Relaxed structures: NaLaHf2O6

In NaLaHf2O6, every Hf atom was replaced by Ti, Zr or Sn. Each began in the structure of NaLaHf2O6, and the atoms and the lattice relaxed within its symmetry.

NaLaHf2O6 (Fm-3m), unstable to distortion according to a learned potential, relaxed in r2SCAN (VASP):
{"group": "Fm-3m", "cell": {"a": 8.151}, "sites": [["Hf", "8c", 0.25, 0.25, 0.25], ["La", "4a", 0, 0, 0], ["Na", "4b", 0, 0, 0.5], ["O", "24d", 0, 0.25, 0.25]]}

NaLaHf2O6 (Fm-3m), unstable to distortion according to a learned potential, relaxed in rSCAN (VASP):
{"group": "Fm-3m", "cell": {"a": 8.142}, "sites": [["Hf", "8c", 0.25, 0.25, 0.25], ["La", "4a", 0, 0, 0], ["Na", "4b", 0, 0, 0.5], ["O", "24d", 0, 0.25, 0.25]]}

NaLaTi2O6 (Fm-3m), unstable to distortion according to a learned potential, relaxed in rSCAN (VASP):
{"group": "Fm-3m", "cell": {"a": 7.753}, "sites": [["La", "4a", 0, 0, 0], ["Na", "4b", 0, 0, 0.5], ["O", "24d", 0, 0.25, 0.25], ["Ti", "8c", 0.25, 0.25, 0.25]]}

NaLaZr2O6 (Fm-3m), unstable to distortion according to a learned potential, relaxed in r2SCAN (VASP):
{"group": "Fm-3m", "cell": {"a": 8.241}, "sites": [["La", "4a", 0, 0, 0], ["Na", "4b", 0, 0, 0.5], ["O", "24d", 0, 0.25, 0.25], ["Zr", "8c", 0.25, 0.25, 0.25]]}

NaLaZr2O6 (Fm-3m), unstable to distortion according to a learned potential, relaxed in rSCAN (VASP):
{"group": "Fm-3m", "cell": {"a": 8.229}, "sites": [["La", "4a", 0, 0, 0], ["Na", "4b", 0, 0, 0.5], ["O", "24d", 0, 0.25, 0.25], ["Zr", "8c", 0.25, 0.25, 0.25]]}

NaLaSn2O6 (Fm-3m), unstable to distortion according to a learned potential, relaxed in r2SCAN (VASP):
{"group": "Fm-3m", "cell": {"a": 8.064}, "sites": [["La", "4a", 0, 0, 0], ["Na", "4b", 0, 0, 0.5], ["O", "24d", 0, 0.25, 0.25], ["Sn", "8c", 0.25, 0.25, 0.25]]}

NaLaSn2O6 (Fm-3m), unstable to distortion according to a learned potential, relaxed in rSCAN (VASP):
{"group": "Fm-3m", "cell": {"a": 8.053}, "sites": [["La", "4a", 0, 0, 0], ["Na", "4b", 0, 0, 0.5], ["O", "24d", 0, 0.25, 0.25], ["Sn", "8c", 0.25, 0.25, 0.25]]}

NaLaTi2O6 (Fm-3m), held on the lattice of NaLaHf2O6, relaxed in r2SCAN (VASP):
{"group": "Fm-3m", "cell": {"a": 8.151}, "sites": [["La", "4a", 0, 0, 0], ["Na", "4b", 0, 0, 0.5], ["O", "24d", 0, 0.25, 0.25], ["Ti", "8c", 0.25, 0.25, 0.25]]}

NaLaTi2O6 (Fm-3m), held on the lattice of NaLaHf2O6, relaxed in PBE (VASP):
{"group": "Fm-3m", "cell": {"a": 8.213}, "sites": [["La", "4a", 0, 0, 0], ["Na", "4b", 0, 0, 0.5], ["O", "24d", 0, 0.25, 0.25], ["Ti", "8c", 0.25, 0.25, 0.25]]}

NaLaTi2O6 (Fm-3m), held on the lattice of NaLaHf2O6, relaxed in rSCAN (VASP):
{"group": "Fm-3m", "cell": {"a": 8.142}, "sites": [["La", "4a", 0, 0, 0], ["Na", "4b", 0, 0, 0.5], ["O", "24d", 0, 0.25, 0.25], ["Ti", "8c", 0.25, 0.25, 0.25]]}
